Computed properties of LaPt2ZnSi2 (P-3m1)

LaPt2ZnSi2 was derived from LaPt2PdSi2 (P-3m1) by replacing Pd by Zn.

How was it computed?
Our DFT code relaxed the cell in r2SCAN, with our DFT code's soft PAW datasets, plane waves to 500 eV, Gaussian smearing of 0.1 eV. A copy was also relaxed with PBEsol (our DFT code).

Computing times, on virtual CPUs of a shared Intel Xeon server
Method | k-points | One run
r2SCAN (our DFT code) | 11×11×6 | 91 s on 1 CPU
PBEsol (our DFT code) | 11×11×6 | 76 s on 1 CPU
OFR2 (VASP) | 11×11×6 | not given
r2SCAN+SOC (our DFT code) | 11×11×6 | 3.2 min on 1 CPU
HSE06 (our DFT code) | 9×9×5 | 75 s on 6 CPUs
HISS (our DFT code) | 9×9×5 | 72 s on 6 CPUs
One run is the wall time to compute the 6-atom cell from scratch, at fixed geometry with those k-points, plus any analysis of its bands, orbitals and charges, which differs between methods.

The plasma energy is the unscreened one, from the bands' slopes on the Fermi surface, which was sampled on a fine grid of its own, and not on the k-mesh. It is not the plasmon's energy, which is shifted by transitions between bands. Among metals that have been measured, Drude fits to optical data mostly come within 10% of such values for simple and noble metals. They are up to about 40% lower for transition metals and their compounds, and lower still for strongly correlated ones. The mean over directions is a root mean square. Spin-orbit coupling can matter with Pt: in tests on metals with 5d elements, it lowered the plasma energy by 5% typically and 17% at most. The resistivity is only the part that phonons cause in a perfect, ordered crystal, by the Boltzmann equation with harmonic phonons and no thermal expansion. In tests, half of 74 compounds measured 1.1 to 2 times r2SCAN's value, or 1.2 to 2.1 times PBEsol's, in part from their defects. A quarter measured more, carbides often several times as much, and a few about a third less than was computed. Spin-orbit coupling is left out, and can matter with Pt: in tests with Ta, W, Re, Ir and Pt, leaving it out put the resistivity 4 to 36% low. With a mean free path under about 3 nm a real metal's resistivity begins to saturate. That is left out, and may be why PBEsol puts titanium's and vanadium's about 25% high. Vanadium's is 60% high in r2SCAN, which makes its coupling too strong. The mean over directions is the inverse of the mean conductivity, and is near a polycrystal's value.

Where are the atoms?
The crystal is trigonal (P-3m1). Its primitive cell in JSON:
{"lattice_angstrom": [[4.2072, 0.0, 0.0], [-2.1036, 3.6436, 0.0], [0.0, 0.0, 7.1047]], "species": ["Si", "Si", "Zn", "La", "Pt", "Pt"], "fractional": [[0.3333, 0.6667, 0.7086], [0.6667, 0.3333, 0.2914], [0.0, 0.0, 0.5], [0.0, 0.0, 0.0], [0.3333, 0.6667, 0.3349], [0.6667, 0.3333, 0.6651]]}

What does the calculation predict?
Property | Method and value
Formation energy (eV/atom) | r2SCAN gives −0.890, PBEsol gives −0.862
Volume per atom (Å³) | r2SCAN gives 18.15, PBEsol gives 17.72
Resistivity from phonons at 300 K (mean over directions), in μΩ cm | r2SCAN gives 43.1, PBEsol gives 50.6
Drude plasma energy (mean over directions), in eV | r2SCAN gives 5.27, PBEsol gives 5.07

It has no band gap in r2SCAN. It has none in HSE06 or HISS either.

What is known of its stability?
At 0 K, r2SCAN finds no imaginary vibration in a supercell of 192 atoms.